Crystal record: Ir3Ge2 (P-3m1)

This crystal was modelled from Ir3Si2 (P-3m1) by replacing Si by Ge.

Structure relaxed by r2SCAN in the program VASP. Also run on that structure: the hybrid HSE06 (VASP) and RPA@r2SCAN (VASP). Relaxed separately: the machine-learned potential PET-OMat-S.

Computing times, on virtual CPUs of a shared AMD EPYC server
Method | k-points | One run
r2SCAN (VASP) | 11×11×7 | not given
r2SCAN (GPAW) | 11×11×7 | 4.5 min on 4 CPUs
r2SCAN-L (VASP) | 11×11×7 | not given
HSE06 (VASP) | 10×10×6 | not given
RPA@r2SCAN (VASP) | n/a | not given
PET-OMat-S | n/a | under 1 s on 1 CPU
One run is the wall time to compute the 5-atom cell from scratch, at fixed geometry with those k-points, plus any analysis of its bands, orbitals and charges, which differs between methods. HSE06 (VASP) takes its exact exchange from every second k-point along each axis. The RPA's time for a cell covers about twenty starts of its program, on the primitive cell and several k-meshes, which count as one run.

The RPA's numerical error is about 5 meV per atom in a crystal with a clear gap and 15 in one without, or at times three times that, so it doesn't resolve smaller differences. HSE06 tends to make a metal's bands too wide and its moments too large, so a GGA is often nearer to measurement. The density of states is a broadened average over interpolated bands, and can be 20% or more from the value at the Fermi level itself.

The crystal is trigonal (P-3m1). Its primitive cell in JSON:
{"lattice_angstrom": [[2.042, -3.5369, 0.0], [2.042, 3.5369, 0.0], [0.0, 0.0, 5.3186]], "species": ["Ge", "Ge", "Ir", "Ir", "Ir"], "fractional": [[0.3333, 0.6667, 0.7903], [0.6667, 0.3333, 0.2097], [0.0, 0.0, 0.0], [0.3333, 0.6667, 0.3254], [0.6667, 0.3333, 0.6746]]}

Formation energy (eV/atom): r2SCAN gives −0.193, RPA@r2SCAN gives −0.147, PET-OMat-S gives −0.145
Volume per atom (Å³): r2SCAN gives 15.37, PET-OMat-S gives 15.72
Bulk modulus (GPa): PET-OMat-S gives 205
Density of states within 0.4 eV of E_F (states/eV per atom): r2SCAN gives 0.23, HSE06 gives 0.19

It has no band gap in r2SCAN, and the states at the Fermi level are mainly Ir d. It has none in HSE06 either.

At 0 K, PET-OMat-S finds no imaginary vibration in a supercell of 40 atoms.